Relaxed structures: HgSe

Biaxial strain was applied to HgSe in the (111) plane. Positive strain is tensile. The atoms and the rest of the lattice relaxed, so that the only stress is the imposed one.

HgSe (F-43m), relaxed in PBEsol+D3(BJ)-ATM (our DFT code):
{"group": "F-43m", "cell": {"a": 6.076}, "sites": [["Hg", "4a", 0, 0, 0], ["Se", "4c", 0.25, 0.25, 0.25]]}

HgSe (F-43m), -2.4% biaxial strain in the (111) plane, relaxed in r2SCAN (our DFT code):
{"group": "R3m", "cell": {"a": 4.267, "c": 10.956}, "sites": [["Hg", "3a", 0, 0, 0.0041], ["Se", "3a", 0, 0, 0.2459]]}

HgSe (F-43m), -2.4% biaxial strain in the (111) plane, relaxed in PBEsol (GPAW):
{"group": "R3m", "cell": {"a": 4.242, "c": 10.889}, "sites": [["Hg", "3a", 0, 0, 0.0039], ["Se", "3a", 0, 0, 0.2461]]}

HgSe (F-43m), -2.4% biaxial strain in the (111) plane, relaxed in PBEsol+D3(BJ)-ATM (our DFT code):
{"group": "R3m", "cell": {"a": 4.193, "c": 10.785}, "sites": [["Hg", "3a", 0, 0, 0.0043], ["Se", "3a", 0, 0, 0.2457]]}

HgSe (F-43m), -2.4% biaxial strain in the (111) plane, relaxed in r2SCAN+rVV10 (VASP):
{"group": "R3m", "cell": {"a": 4.252, "c": 10.934}, "sites": [["Hg", "3a", 0, 0, 0.9956], ["Se", "3a", 0, 0, 0.7544]]}

HgSe (F-43m), -1.2% biaxial strain in the (111) plane, relaxed in r2SCAN (our DFT code):
{"group": "R3m", "cell": {"a": 4.32, "c": 10.832}, "sites": [["Hg", "3a", 0, 0, 0.002], ["Se", "3a", 0, 0, 0.248]]}

HgSe (F-43m), -1.2% biaxial strain in the (111) plane, relaxed in PBEsol (GPAW):
{"group": "R3m", "cell": {"a": 4.294, "c": 10.767}, "sites": [["Hg", "3a", 0, 0, 0.9981], ["Se", "3a", 0, 0, 0.7519]]}

HgSe (F-43m), -1.2% biaxial strain in the (111) plane, relaxed in PBEsol+D3(BJ)-ATM (our DFT code):
{"group": "R3m", "cell": {"a": 4.245, "c": 10.655}, "sites": [["Hg", "3a", 0, 0, 0.0022], ["Se", "3a", 0, 0, 0.2478]]}

HgSe (F-43m), -1.2% biaxial strain in the (111) plane, relaxed in r2SCAN+rVV10 (VASP):
{"group": "R3m", "cell": {"a": 4.305, "c": 10.803}, "sites": [["Hg", "3a", 0, 0, 0.0022], ["Se", "3a", 0, 0, 0.2478]]}

HgSe (F-43m), +1.2% biaxial strain in the (111) plane, relaxed in r2SCAN (our DFT code):
{"group": "R3m", "cell": {"a": 4.425, "c": 10.592}, "sites": [["Hg", "3a", 0, 0, 0.9982], ["Se", "3a", 0, 0, 0.2518]]}

HgSe (F-43m), +1.2% biaxial strain in the (111) plane, relaxed in PBEsol (GPAW):
{"group": "R3m", "cell": {"a": 4.398, "c": 10.529}, "sites": [["Hg", "3a", 0, 0, 0.9982], ["Se", "3a", 0, 0, 0.2518]]}

HgSe (F-43m), +1.2% biaxial strain in the (111) plane, relaxed in PBEsol+D3(BJ)-ATM (our DFT code):
{"group": "R3m", "cell": {"a": 4.348, "c": 10.401}, "sites": [["Hg", "3a", 0, 0, 0.998], ["Se", "3a", 0, 0, 0.252]]}

HgSe (F-43m), +1.2% biaxial strain in the (111) plane, relaxed in r2SCAN+rVV10 (VASP):
{"group": "R3m", "cell": {"a": 4.409, "c": 10.545}, "sites": [["Hg", "3a", 0, 0, 0.998], ["Se", "3a", 0, 0, 0.252]]}

HgSe (F-43m), +2.4% biaxial strain in the (111) plane, relaxed in r2SCAN (our DFT code):
{"group": "R3m", "cell": {"a": 4.477, "c": 10.482}, "sites": [["Hg", "3a", 0, 0, 0.9966], ["Se", "3a", 0, 0, 0.2534]]}

HgSe (F-43m), +2.4% biaxial strain in the (111) plane, relaxed in PBEsol (GPAW):
{"group": "R3m", "cell": {"a": 4.451, "c": 10.42}, "sites": [["Hg", "3a", 0, 0, 0.9966], ["Se", "3a", 0, 0, 0.2534]]}

HgSe (F-43m), +2.4% biaxial strain in the (111) plane, relaxed in PBEsol+D3(BJ)-ATM (our DFT code):
{"group": "R3m", "cell": {"a": 4.399, "c": 10.283}, "sites": [["Hg", "3a", 0, 0, 0.9962], ["Se", "3a", 0, 0, 0.2538]]}

HgSe (F-43m), +2.4% biaxial strain in the (111) plane, relaxed in r2SCAN+rVV10 (VASP):
{"group": "R3m", "cell": {"a": 4.462, "c": 10.425}, "sites": [["Hg", "3a", 0, 0, 0.9962], ["Se", "3a", 0, 0, 0.2538]]}

HgSe (F-43m), +2.4% biaxial strain in the (111) plane, other dimensions held, relaxed in r2SCAN (our DFT code):
{"group": "R3m", "cell": {"a": 4.477, "c": 10.71}, "sites": [["Hg", "3a", 0, 0, 0.9984], ["Se", "3a", 0, 0, 0.2516]]}

HgSe (F-43m), +2.4% biaxial strain in the (111) plane, other dimensions held, relaxed in PBEsol (GPAW):
{"group": "R3m", "cell": {"a": 4.451, "c": 10.646}, "sites": [["Hg", "3a", 0, 0, 0.9984], ["Se", "3a", 0, 0, 0.2516]]}

HgSe (F-43m), +2.4% biaxial strain in the (111) plane, other dimensions held, relaxed in PBEsol+D3(BJ)-ATM (our DFT code):
{"group": "R3m", "cell": {"a": 4.399, "c": 10.523}, "sites": [["Hg", "3a", 0, 0, 0.9982], ["Se", "3a", 0, 0, 0.2518]]}

HgSe (F-43m), +2.4% biaxial strain in the (111) plane, other dimensions held, relaxed in r2SCAN+rVV10 (VASP):
{"group": "R3m", "cell": {"a": 4.462, "c": 10.673}, "sites": [["Hg", "3a", 0, 0, 0.9983], ["Se", "3a", 0, 0, 0.2517]]}
